Relaxed structures: In3GaN4

In In3GaN4, a fraction x of the Ga atoms was replaced by Al. Every composition used one cell of 16 atoms with 2 of these sites, and the atoms and the lattice relaxed.

In6AlGaN8 (Pm), relaxed in PBE (VASP):
{"group": "Pm", "cell": {"a": 6.962, "b": 3.458, "c": 10.387, "beta": 109.46}, "sites": [["Al", "1a", 0.0054, 0, 0.9948], ["Ga", "1b", 0.1227, 0.5, 0.7611], ["In", "1a", 0.2494, 0, 0.5144], ["In", "1a", 0.4896, 0, 0.9941], ["In", "1a", 0.757, 0, 0.5003], ["In", "1b", 0.3641, 0.5, 0.2465], ["In", "1b", 0.6408, 0.5, 0.7599], ["In", "1b", 0.8773, 0.5, 0.2354], ["N", "1a", 0.0658, 0, 0.6505], ["N", "1a", 0.2828, 0, 0.1127], ["N", "1a", 0.5706, 0, 0.6288], ["N", "1a", 0.8225, 0, 0.0991], ["N", "1b", 0.1836, 0.5, 0.3811], ["N", "1b", 0.4164, 0.5, 0.8639], ["N", "1b", 0.6876, 0.5, 0.3647], ["N", "1b", 0.9642, 0.5, 0.8925]]}

In3AlN4 (Pm), relaxed in PBE (VASP):
{"group": "Pm", "cell": {"a": 6.94, "b": 3.441, "c": 10.329, "beta": 109.45}, "sites": [["Al", "1a", 0.0068, 0, 0.9924], ["Al", "1b", 0.1229, 0.5, 0.7608], ["In", "1a", 0.2481, 0, 0.5171], ["In", "1a", 0.4863, 0, 0.9916], ["In", "1a", 0.7603, 0, 0.5026], ["In", "1b", 0.3651, 0.5, 0.2484], ["In", "1b", 0.6417, 0.5, 0.7611], ["In", "1b", 0.8766, 0.5, 0.2337], ["N", "1a", 0.0686, 0, 0.6583], ["N", "1a", 0.2831, 0, 0.1135], ["N", "1a", 0.5703, 0, 0.6291], ["N", "1a", 0.8207, 0, 0.0955], ["N", "1b", 0.182, 0.5, 0.3822], ["N", "1b", 0.4083, 0.5, 0.8595], ["N", "1b", 0.6897, 0.5, 0.3657], ["N", "1b", 0.9696, 0.5, 0.8884]]}
